Computed properties of La9Fe2Sn3 (P-3m1)

La9Fe2Sn3 was built from La9Co2Sn3 (P-3m1) by replacing Co by Fe.

VASP relaxed the cell in r2SCAN, with PBE PAW potentials (Fe, Sn_d, La), a 500 eV cutoff, Gaussian smearing of 0.1 eV. A copy was also relaxed with PBEsol (VASP), the machine-learned potential PET-OMat-S and SG4 (VASP).

Computing times, on virtual CPUs of a shared Intel Xeon server
Method | k-points | One run
r2SCAN (VASP) | 5×5×4 | 7.6 min on 16 CPUs
PBEsol (VASP) | 5×5×4 | 3.3 min on 16 CPUs
SG4 (VASP) | 5×5×4 | 2.6 min on 16 CPUs
PET-OMat-S | n/a | under 1 s on 1 CPU
One run is the wall time to compute the 14-atom cell from scratch, at fixed geometry with those k-points, plus any analysis of its bands, orbitals and charges, which differs between methods.

The properties listed below are for a state with no moment on Fe. SG4 is a GGA for solids, built on the semiclassical atom's expansion to fourth order. The density of states is a broadened average over interpolated bands, and can be 20% or more from the value at the Fermi level itself.

Property | Method and value
Formation energy (eV/atom) | r2SCAN gives −0.427, PBEsol gives −0.442, PET-OMat-S gives −0.400
Volume per atom (Å³) | r2SCAN gives 30.28, PBEsol gives 28.55, PET-OMat-S gives 30.51, SG4 gives 28.52
Density of states within 0.4 eV of E_F (states/eV per atom) | r2SCAN gives 0.72, PBEsol gives 0.78, SG4 gives 0.77

It has no band gap in r2SCAN.

At 0 K, PET-OMat-S finds a vibration that is very soft or unstable.

The crystal is trigonal (P-3m1). Its primitive cell in POSCAR format:
La9Fe2Sn3
1.0
7.3575 0 0
-3.6787 6.3717 0
0 0 9.0436
Fe Sn La
2 3 9
Direct
0.3333 0.6667 0.171
0.6667 0.3333 0.829
0 0 0
0.3333 0.6667 0.6611
0.6667 0.3333 0.3389
0.5 0 0
0 0.5 0
0.5 0.5 0
0.1663 0.8337 0.3319
0.8337 0.1663 0.6681
0.1663 0.3325 0.3319
0.8337 0.6675 0.6681
0.6675 0.8337 0.3319
0.3325 0.1663 0.6681